Relaxed structures: TiHfCN

In TiHfCN, every Hf atom was replaced by Cr or Ta. Each began in the structure of TiHfCN, and the atoms and the lattice relaxed within its symmetry.

TiHfCN (P4/mmm), relaxed in PBE (VASP):
{"group": "P4/mmm", "cell": {"a": 3.135, "c": 4.5}, "sites": [["C", "1b", 0, 0, 0.5], ["Hf", "1a", 0, 0, 0], ["N", "1c", 0.5, 0.5, 0], ["Ti", "1d", 0.5, 0.5, 0.5]]}

TiHfCN (P4/mmm), relaxed in LAK (VASP):
{"group": "P4/mmm", "cell": {"a": 3.147, "c": 4.516}, "sites": [["C", "1b", 0, 0, 0.5], ["Hf", "1a", 0, 0, 0], ["N", "1c", 0.5, 0.5, 0], ["Ti", "1d", 0.5, 0.5, 0.5]]}

TiCrCN (P4/mmm), spin-polarized, not the ground state, relaxed in PBE (VASP):
{"group": "P4/mmm", "cell": {"a": 3.013, "c": 4.159}, "sites": [["C", "1b", 0, 0, 0.5], ["Cr", "1a", 0, 0, 0], ["N", "1c", 0.5, 0.5, 0], ["Ti", "1d", 0.5, 0.5, 0.5]]}

TiCrCN (P4/mmm), spin-polarized, not the ground state, relaxed in PBEsol (Quantum ESPRESSO):
{"group": "P4/mmm", "cell": {"a": 2.978, "c": 4.101}, "sites": [["C", "1b", 0, 0, 0.5], ["Cr", "1a", 0, 0, 0], ["N", "1c", 0.5, 0.5, 0], ["Ti", "1d", 0.5, 0.5, 0.5]]}

TiCrCN (P4/mmm), spin-polarized, not the ground state, relaxed in LAK (VASP):
{"group": "P4/mmm", "cell": {"a": 3.034, "c": 4.271}, "sites": [["C", "1b", 0, 0, 0.5], ["Cr", "1a", 0, 0, 0], ["N", "1c", 0.5, 0.5, 0], ["Ti", "1d", 0.5, 0.5, 0.5]]}

TiTaCN (P4/mmm), relaxed in LAK (VASP):
{"group": "P4/mmm", "cell": {"a": 3.108, "c": 4.391}, "sites": [["C", "1b", 0, 0, 0.5], ["N", "1c", 0.5, 0.5, 0], ["Ta", "1a", 0, 0, 0], ["Ti", "1d", 0.5, 0.5, 0.5]]}

TiTaCN (P4/mmm), held on the lattice of TiHfCN, relaxed in PBE (VASP):
{"group": "P4/mmm", "cell": {"a": 3.135, "c": 4.5}, "sites": [["C", "1b", 0, 0, 0.5], ["N", "1c", 0.5, 0.5, 0], ["Ta", "1a", 0, 0, 0], ["Ti", "1d", 0.5, 0.5, 0.5]]}

TiTaCN (P4/mmm), held on the lattice of TiHfCN, relaxed in LAK (VASP):
{"group": "P4/mmm", "cell": {"a": 3.147, "c": 4.516}, "sites": [["C", "1b", 0, 0, 0.5], ["N", "1c", 0.5, 0.5, 0], ["Ta", "1a", 0, 0, 0], ["Ti", "1d", 0.5, 0.5, 0.5]]}
